Crystal record: LiAsO2 (P4mm)

LiAsO2 was modelled from CuBiO2 (P4mm; itself made from SnO by substitution) by replacing Bi by Sb, then replacing Cu by Li, then replacing Sb by As.

How was it computed?
Structure relaxed by PBE+D3(BJ) in the program VASP. Also run on that structure: G0W0@PBE (ABINIT). Relaxed separately: the machine-learned potential MACE-MPA-0+D3(BJ).

Computing times, on virtual CPUs of a shared server
Method | k-points | One run
PBE+D3(BJ) (VASP) | 7×7×7 | not given
SCAN (GPAW) | 7×7×7 | 71 s on 2 CPUs
HSE06@PBE (GPAW) | 4×4×4 | 40 s on 2 CPUs
G0W0@PBE (ABINIT) | 3×3×3 | not given
MACE-MPA-0+D3(BJ) | n/a | under 1 s on 1 CPU
One run is the wall time to compute the 4-atom cell from scratch, at fixed geometry with those k-points, plus any analysis of its bands, orbitals and charges, which differs between methods.

A machine-learned potential finds that this structure, once disturbed, distorts and gains at least 199 meV per atom. The G0W0@PBE k-mesh misses a band edge, which was reached by a step of 0.62 eV along the PBE+D3(BJ) bands. In PBE+D3(BJ), the conduction edge lies off the points of symmetry and was only roughly located, which at times puts the electron mass 10% or more off.

What does the calculation predict?
Band gap (eV): PBE+D3(BJ) gives 1.23, G0W0@PBE gives 2.09
Formation energy (eV/atom): PBE+D3(BJ) gives −1.382, MACE-MPA-0+D3(BJ) gives −1.533
Volume per atom (Å³): PBE+D3(BJ) gives 11.76, MACE-MPA-0+D3(BJ) gives 13.35
Harmonic-mean electron mass (m_e): PBE+D3(BJ) gives 0.416

In PBE+D3(BJ) the gap is indirect; the valence edge is mainly O p; the conduction edge is mainly As p.

What is known of its stability?
At 0 K, PBE+D3(BJ) finds it unstable, with imaginary vibration at the zone centre (down to 103i cm⁻¹).

Where are the atoms?
The crystal is tetragonal (P4mm). Its primitive cell in JSON:
{"lattice_angstrom": [[3.6405, 0.0, 0.0], [0.0, 3.6405, 0.0], [0.0, 0.0, 3.5501]], "species": ["O", "O", "Li", "As"], "fractional": [[0.5, 0.0, 0.0139], [0.0, 0.5, 0.0139], [0.0, 0.0, 0.1731], [0.5, 0.5, 0.7991]]}